Relaxed structures: GaAl6P2As5

In GaAl6P2As5, every Al atom was replaced by In or Sb. Each began in the structure of GaAl6P2As5, and the atoms and the lattice relaxed within its symmetry.

GaAl6P2As5 (R3m), relaxed in WC (SIESTA):
{"group": "R3m", "cell": {"a": 3.988, "c": 68.403}, "sites": [["Al", "3a", 0, 0, 0.1417], ["Al", "3a", 0, 0, 0.287], ["Al", "3a", 0, 0, 0.4294], ["Al", "3a", 0, 0, 0.5718], ["Al", "3a", 0, 0, 0.7143], ["Al", "3a", 0, 0, 0.8568], ["As", "3a", 0, 0, 0.2509], ["As", "3a", 0, 0, 0.3933], ["As", "3a", 0, 0, 0.5358], ["As", "3a", 0, 0, 0.6783], ["As", "3a", 0, 0, 0.8207], ["Ga", "3a", 0, 0, 0.9991], ["P", "3a", 0, 0, 0.1068], ["P", "3a", 0, 0, 0.9643]]}

GaIn6P2As5 (R3m), relaxed in r2SCAN (our DFT code):
{"group": "R3m", "cell": {"a": 4.234, "c": 72.711}, "sites": [["As", "3a", 0, 0, 0.1791], ["As", "3a", 0, 0, 0.324], ["As", "3a", 0, 0, 0.4634], ["As", "3a", 0, 0, 0.6081], ["As", "3a", 0, 0, 0.7477], ["Ga", "3a", 0, 0, 0.0009], ["In", "3a", 0, 0, 0.1429], ["In", "3a", 0, 0, 0.2876], ["In", "3a", 0, 0, 0.4272], ["In", "3a", 0, 0, 0.5718], ["In", "3a", 0, 0, 0.7114], ["In", "3a", 0, 0, 0.8586], ["P", "3a", 0, 0, 0.0334], ["P", "3a", 0, 0, 0.8938]]}

GaIn6P2As5 (R3m), relaxed in PBEsol (our DFT code):
{"group": "R3m", "cell": {"a": 4.218, "c": 72.445}, "sites": [["As", "3a", 0, 0, 0.1792], ["As", "3a", 0, 0, 0.324], ["As", "3a", 0, 0, 0.4634], ["As", "3a", 0, 0, 0.6081], ["As", "3a", 0, 0, 0.7477], ["Ga", "3a", 0, 0, 0.0008], ["In", "3a", 0, 0, 0.1429], ["In", "3a", 0, 0, 0.2876], ["In", "3a", 0, 0, 0.4272], ["In", "3a", 0, 0, 0.5718], ["In", "3a", 0, 0, 0.7113], ["In", "3a", 0, 0, 0.8587], ["P", "3a", 0, 0, 0.0334], ["P", "3a", 0, 0, 0.8939]]}

GaSb6P2As5 (R3m), unstable to distortion according to a learned potential, relaxed in PBEsol (our DFT code):
{"group": "R3m", "cell": {"a": 4.777, "c": 56.802}, "sites": [["As", "3a", 0, 0, 0.2452], ["As", "3a", 0, 0, 0.3882], ["As", "3a", 0, 0, 0.5305], ["As", "3a", 0, 0, 0.6738], ["As", "3a", 0, 0, 0.8156], ["Ga", "3a", 0, 0, 0.9999], ["P", "3a", 0, 0, 0.1028], ["P", "3a", 0, 0, 0.9577], ["Sb", "3a", 0, 0, 0.1479], ["Sb", "3a", 0, 0, 0.2924], ["Sb", "3a", 0, 0, 0.4352], ["Sb", "3a", 0, 0, 0.5777], ["Sb", "3a", 0, 0, 0.7202], ["Sb", "3a", 0, 0, 0.8628]]}

GaSb6P2As5 (R3m), unstable to distortion according to a learned potential, relaxed in WC (SIESTA):
{"group": "R3m", "cell": {"a": 4.818, "c": 56.952}, "sites": [["As", "3a", 0, 0, 0.2452], ["As", "3a", 0, 0, 0.388], ["As", "3a", 0, 0, 0.5304], ["As", "3a", 0, 0, 0.6734], ["As", "3a", 0, 0, 0.8155], ["Ga", "3a", 0, 0, 0], ["P", "3a", 0, 0, 0.1026], ["P", "3a", 0, 0, 0.9574], ["Sb", "3a", 0, 0, 0.1482], ["Sb", "3a", 0, 0, 0.2927], ["Sb", "3a", 0, 0, 0.4353], ["Sb", "3a", 0, 0, 0.578], ["Sb", "3a", 0, 0, 0.7201], ["Sb", "3a", 0, 0, 0.8631]]}
